Na4Cu2CrO6 (Cm)

The starting structure is that of Li4Cu3O6 (Cm), with the Cu on one of its sites replaced by Cr, and Li replaced by Na.

Method
VASP relaxed the atoms and the lattice in PBE+U, with PBE PAW potentials (O, Na_pv, Cr_pv, Cu), a 520 eV cutoff, Gaussian smearing of 0.05 eV, U = 3.7 eV on Cr d and 4×4×3 k-points along the computed cell's own vectors. r2SCAN was run once at that geometry, with no U, from the same starting spins. Its potential for Cr has the 3p shell in the core. The spins are collinear and spin–orbit coupling is left out, so no moment has an orbital part. An atom's moment is the part within a sphere round it, so the atoms' moments needn't add up to the cell's. In a test, such moments on V to Ni lay typically 0.2 to 0.4 μB from measured ordered moments. In a test, a search of spin orders like the one below ended with antiparallel spins for three in four known antiferromagnets, and with parallel ones for seven in eight ferromagnets.

Computing times, on virtual CPUs of a shared Intel Xeon server
Method | k-points | Work | Runs | Total CPU time
PBE+U (VASP) | 4×4×3 | 1 cell of 26 atoms, relaxed | 11 | 12 h
r2SCAN (VASP) | 4×4×3 | 1 cell of 26 atoms, fixed geometry | 1 | 1.8 h
A total includes any relaxation, mostly from another method's geometry, and further runs for band edges, spin states, other properties or references, whose cells and meshes can differ.

The atoms moved far, or the cell changed much in shape, as it relaxed. So its bonds may not be those of the starting structure. In a metal, r2SCAN tends to overstate moments. The PBE+U formation energy is against the pure elements, each relaxed by the same method but with no U on Cr. It includes the fitted corrections of Wang et al. (2021) that the Materials Project uses: −0.687 eV for each O and −1.999 eV for each Cr. In a test on known compounds, such values lay typically 0.05 eV per atom from measured enthalpies, and over 0.18 in one case of ten. It doesn't show whether the crystal is stable against other compounds.

Results
Net spin moment of the 26-atom cell: PBE+U gives 8.00 μB, r2SCAN gives 8.00 μB
Formation energy: PBE+U gives −1.498 eV/atom
Volume: PBE+U gives 14.83 Å³ per atom

In PBE+U the state given has parallel spins, and no gap or one of under 0.1 eV. Its spins started with sizes of 4 μB on Cr and 1 μB on Cu. The crystal was first relaxed from a start with parallel spins, and two other patterns of signs were then tried at that geometry. The first state is the one given. The nearest other had antiparallel spins that don't cancel, with a net moment of 5.15 μB for this cell, and lay 11 meV per atom of Cr or Cu above it. An order that wasn't tried may lie lower. The relaxation kept the symmetry of the atoms and their starting spins. Any distortions of under 0.02 Å were then averaged out.

Structure
The crystal is monoclinic, Cm (No. 8), with a = 11.453 Å, b = 8.487 Å, c = 8.379 Å, β = 108.7°. These and the sites are of the conventional cell, and the computed one has 26 atoms.

Element | Site | Position | Spin moment in PBE+U (μB) | Spin moment in r2SCAN (μB)
O | 4b | 0.4560, 0.1700, 0.8310 | 0.09 | 0.09
O | 2a | 0.0951, 0, 0.6575 | 0.04 | 0.00
O | 4b | 0.4062, 0.3254, 0.2186 | 0.00 | 0.01
O | 4b | 0.1271, 0.3247, 0.7008 | 0.10 | 0.09
O | 2a | 0.3561, 0, 0.1195 | 0.02 | 0.04
O | 2a | 0.2581, 0, 0.3712 | −0.12 | −0.15
O | 4b | 0.2107, 0.3337, 0.3143 | 0.10 | 0.12
O | 2a | 0.9235, 0, 0.7812 | 0.04 | 0.01
Na | 4b | 0.1082, 0.1728, 0.4481 | 0.00 | 0.00
Na | 2a | 0.2970, 0, 0.8076 | 0.00 | 0.00
Na | 4b | 0.0263, 0.3358, 0.1159 | 0.00 | 0.00
Na | 4b | 0.3198, 0.3308, 0.9056 | 0.00 | 0.00
Na | 2a | 0.7270, 0, 0.5513 | 0.00 | 0.00
Cr | 4b | 0.3034, 0.1648, 0.2496 | 2.91 | 2.82
Cu | 4b | 0.0239, 0.1656, 0.7429 | 0.14 | 0.12
Cu | 2a | 0.5417, 0, 0.7622 | 0.35 | 0.49
Cu | 2a | 0.8104, 0, 0.2658 | 0.44 | 0.58